Trigonal CrVZrN3 from first principles

The starting structure is that of ZrN (Fm-3m), with 1/3 of the Zr replaced by Cr and 1/3 of the Zr replaced by V in one ordered arrangement.

We optimised the atoms and lattice with plane-wave PBEsol in VASP, keeping the symmetry. For comparison we relaxed it with the machine-learned potential PET-OMat-S.

Computing times, on virtual CPUs of a shared Intel Xeon server
Method | k-points | One run
PBEsol (VASP) | 13×13×5 | not given
OFR2 (VASP) | 13×13×5 | not given
r2SCAN (our DFT code) | 13×13×5 | 3.2 min on 2 CPUs
PET-OMat-S | n/a | under 1 s on 1 CPU
PBEsol+DMFT (w2dynamics) | 22×22×8 | not given
One run is the wall time to compute the 6-atom cell from scratch, at fixed geometry with those k-points, plus any analysis of its bands, orbitals and charges, which differs between methods. DMFT's k-points and times are for primitive cells, which can have fewer atoms, and one run covers its bands and all the iterations of its loop.

The orbital moments come from the runs for the magnetic anisotropy, which add spin-orbit coupling to each method's collinear density on a finer k-mesh than the one listed (in the first method, 25×25×9), with the spins along the crystal's main axis of symmetry. The element is Cr. Such a moment is a mean over its atoms, is positive along an atom's spin, and counts only what lies near the atom, in a way that differs between programs. In tests, PBEsol's were about right for Ni, but 25 to 40% below the measured ones for Fe and Co. Bulk CrVZrN3 was computed with parallel spins. At its relaxed geometry under PBEsol, the lower of two antiparallel starts ends within 15 meV per magnetic atom, so the true order is left open.

data_CrVZrN3
_symmetry_space_group_name_H-M 'P3m1'
_symmetry_Int_Tables_number 156
_cell_length_a 3.039
_cell_length_b 3.039
_cell_length_c 7.165
_cell_angle_alpha 90
_cell_angle_beta 90
_cell_angle_gamma 120
loop_
_atom_site_label
_atom_site_fract_x
_atom_site_fract_y
_atom_site_fract_z
N1 0 0 0.9757
N2 0.6667 0.3333 0.6721
N3 0.3333 0.6667 0.3571
V1 0 0 0.5078
Cr1 0.3333 0.6667 0.8208
Zr1 0.6667 0.3333 0.1666

At 0 K, PBEsol in our DFT code finds no imaginary vibration at the zone centre, though r2SCAN in our DFT code finds it unstable against strain.

Property | PBEsol | PET-OMat-S
Formation energy (eV/atom) | −1.171 | −1.038
Spin moment per atom (μB) | 0.38 | n/a
Volume per atom (Å³) | 9.55 | 9.86
Orbital moment of the most magnetic element (μB) | −0.023 | n/a

It has no band gap in PBEsol, and the states at the Fermi level are mainly V d and Cr d. r2SCAN in our DFT code disagrees on the spin moment per atom, giving 0.71 μB. The hybrid HSE06 in our DFT code has no result, as its electronic state failed the program's own checks. Dynamical mean-field theory (PBEsol+DMFT in w2dynamics; U = 5.7 eV and J = 0.7 eV on Cr d; U = 5.8 eV and J = 0.64 eV on V d; a static U of 6 eV on N p) describes the paramagnet at 600 K. Such results depend on U and J, and some true Mott insulators stay metals. The paramagnet is a bad metal, in which d electrons of Cr scatter too strongly to form quasiparticles, so it has no mass enhancement. It has unscreened d moments of up to 2.4 μB.